Relaxed structures: PH4Br

One point defect at a time was put into PH4Br: H vacancy; Br vacancy; H interstitial. The perfect cell has 48 atoms. Its lattice was held, and the atoms relaxed.

PH4Br (P4/nmm), relaxed in r2SCAN+D3(BJ):
{"group": "P4/nmm", "origin": 2, "cell": {"a": 5.925, "c": 4.348}, "sites": [["Br", "2c", 0.25, 0.25, 0.6141], ["H", "8i", 0.0582, 0.75, 0.8106], ["P", "2a", 0.25, 0.75, 0]]}

A neutral H vacancy in PH4Br (P4/nmm), 48-atom cell, spin-polarized, relaxed in r2SCAN+D3(BJ):
47
Lattice="0 0 8.6951 5.9255 5.9255 4.3476 -5.9255 5.9255 -4.3476" pbc="T T T"
H -4.834 5.985 -3.465
Br -2.963 5.981 -1.697
H -1.82 8.931 -0.884
H -1.825 2.976 -0.843
P -0.04 0.039 0.05
P -2.963 2.975 -0.02
H -2.963 7.788 0.741
H -2.963 4.124 0.772
H -4.825 5.939 0.782
H -1.1 5.939 0.782
Br 0.021 8.888 1.647
Br -0.093 2.996 1.703
Br 2.963 5.931 2.666
Br -2.963 6.104 2.821
H -1.847 8.922 3.414
H -0.067 1.125 3.517
H 1.82 3.006 3.464
H 1.825 8.901 3.504
H -0.023 10.699 3.513
H -1.829 2.974 3.559
H 0.006 4.834 3.566
H 0.05 7.102 3.576
P -2.963 8.55 4.185
P 2.963 3.003 4.279
P -2.963 2.962 4.39
P 0.04 5.965 4.397
H 2.963 4.119 5.129
H -2.963 4.101 5.212
H 1.186 5.938 5.207
H 4.74 5.938 5.207
H -1.092 5.985 5.23
H 2.963 7.782 5.174
Br -0.021 2.962 5.994
Br 0.093 8.922 6.051
Br 2.963 5.924 7.047
H 1.847 2.997 7.762
H -0.05 1.176 7.923
H 0.023 4.773 7.86
H 0.067 7.05 7.865
H 1.829 8.9 7.906
H -0.006 10.76 7.914
P 0.049 5.91 8.682
P 5.876 5.91 8.682
H 1.168 5.882 9.53
H 4.757 5.882 9.53
H 2.963 3.524 9.624
H 2.963 7.748 9.555

A neutral H vacancy in PH4Br (P4/nmm), 48-atom cell, spin-polarized, relaxed in rVV10:
47
Lattice="0 0 8.6847 5.9826 5.9826 4.3423 -5.9826 5.9826 -4.3423" pbc="T T T"
H -4.84 6.039 -3.486
Br -2.991 6.053 -1.74
H -1.84 9.001 -0.875
H -1.842 3 -0.843
P -0.001 0.034 0.019
P -2.991 3 -0.013
H -2.991 4.156 0.799
H -4.854 5.988 0.81
H -1.128 5.988 0.81
H -2.991 7.852 0.775
H 1.164 5.938 0.854
Br -0.071 2.996 1.729
Br 0.023 8.98 1.684
Br 2.991 5.984 2.636
Br -2.991 6.07 2.711
H -1.872 9.021 3.447
H -0.051 1.13 3.518
H -1.846 2.997 3.535
H 1.84 3.019 3.468
H -0.02 4.869 3.531
H 0.019 7.162 3.528
H 1.842 8.983 3.499
H -0.011 10.797 3.514
P 2.991 3.017 4.292
P -2.991 8.734 4.277
P -2.991 2.994 4.372
P 0.001 6.017 4.362
H 2.991 4.149 5.141
H -2.991 4.145 5.198
H -1.143 6.039 5.199
H 1.155 5.992 5.18
H 4.828 5.992 5.18
H 2.991 7.848 5.175
Br -0.023 2.997 6.026
Br 0.071 8.978 6.072
Br 2.991 5.944 7.021
H 1.872 3.039 7.789
H -0.019 1.179 7.87
H 0.011 4.815 7.856
H 0.051 7.112 7.861
H 1.846 8.98 7.877
H 0.02 10.852 7.873
P 0.031 5.962 8.687
P 5.951 5.962 8.687
H 4.819 5.938 9.539
H 2.991 7.829 9.544
H 2.991 3.803 9.586

A neutral Br vacancy in PH4Br (P4/nmm), 48-atom cell, spin-polarized, relaxed in r2SCAN+D3(BJ):
{"group": "I4mm", "cell": {"a": 11.851, "c": 8.695}, "sites": [["Br", "2a", 0, 0, 0.5519], ["Br", "4b", 0, 0.5, 0.057], ["Br", "8c", 0.2486, 0.2486, 0.4432], ["H", "8d", 0, 0.1466, 0.8515], ["H", "8d", 0, 0.1533, 0.3349], ["H", "8d", 0, 0.3398, 0.8484], ["H", "8d", 0, 0.3454, 0.3464], ["H", "16e", 0.0957, 0.2446, 0.6595], ["H", "16e", 0.096, 0.2535, 0.1509], ["P", "8d", 0, 0.2436, 0.7543], ["P", "8d", 0, 0.2522, 0.2457]]}

A neutral Br vacancy in PH4Br (P4/nmm), 48-atom cell, spin-polarized, relaxed in rVV10:
{"group": "I4mm", "cell": {"a": 11.965, "c": 8.685}, "sites": [["Br", "2a", 0, 0, 0.549], ["Br", "4b", 0, 0.5, 0.0533], ["Br", "8c", 0.2492, 0.2492, 0.4467], ["H", "8d", 0, 0.1477, 0.8507], ["H", "8d", 0, 0.1529, 0.3375], ["H", "8d", 0, 0.3407, 0.8491], ["H", "8d", 0, 0.3453, 0.3473], ["H", "16e", 0.0957, 0.2458, 0.6576], ["H", "16e", 0.0959, 0.252, 0.1505], ["P", "8d", 0, 0.2448, 0.7535], ["P", "8d", 0, 0.2514, 0.2465]]}

A neutral H interstitial in PH4Br (P4/nmm), 48-atom cell, spin-polarized, relaxed in r2SCAN+D3(BJ):
{"group": "C2/m", "cell": {"a": 8.695, "b": 16.76, "c": 9.441, "beta": 117.42}, "sites": [["Br", "4i", 0.1816, 0.5, 0.2493], ["Br", "4i", 0.1998, 0, 0.2763], ["Br", "8j", 0.0656, 0.2499, 0.2466], ["H", "2a", 0, 0, 0], ["H", "8j", 0.0461, 0.4197, 0.4033], ["H", "8j", 0.0478, 0.0778, 0.4047], ["H", "8j", 0.1086, 0.0779, 0.9012], ["H", "8j", 0.1091, 0.4237, 0.9045], ["H", "8j", 0.1423, 0.324, 0.595], ["H", "8j", 0.1424, 0.1738, 0.596], ["H", "8j", 0.1984, 0.3265, 0.0945], ["H", "8j", 0.2021, 0.1726, 0.094], ["P", "4h", 0, 0.1257, 0.5], ["P", "4h", 0, 0.3723, 0.5], ["P", "8j", 0.2491, 0.3746, 0.0015]]}

A neutral H interstitial in PH4Br (P4/nmm), 48-atom cell, spin-polarized, relaxed in rVV10:
{"group": "C2/m", "cell": {"a": 8.685, "b": 16.921, "c": 9.51, "beta": 117.17}, "sites": [["Br", "4i", 0.1785, 0.5, 0.2495], ["Br", "4i", 0.1965, 0, 0.2754], ["Br", "8j", 0.0693, 0.2498, 0.2469], ["H", "2a", 0, 0, 0], ["H", "8j", 0.0473, 0.4197, 0.4035], ["H", "8j", 0.0487, 0.078, 0.4048], ["H", "8j", 0.1067, 0.4233, 0.9039], ["H", "8j", 0.1088, 0.0776, 0.9033], ["H", "8j", 0.1433, 0.324, 0.5951], ["H", "8j", 0.1434, 0.1739, 0.5959], ["H", "8j", 0.1975, 0.3265, 0.0947], ["H", "8j", 0.2022, 0.1729, 0.0946], ["P", "4h", 0, 0.1259, 0.5], ["P", "4h", 0, 0.3723, 0.5], ["P", "8j", 0.2483, 0.3744, 0.0009]]}
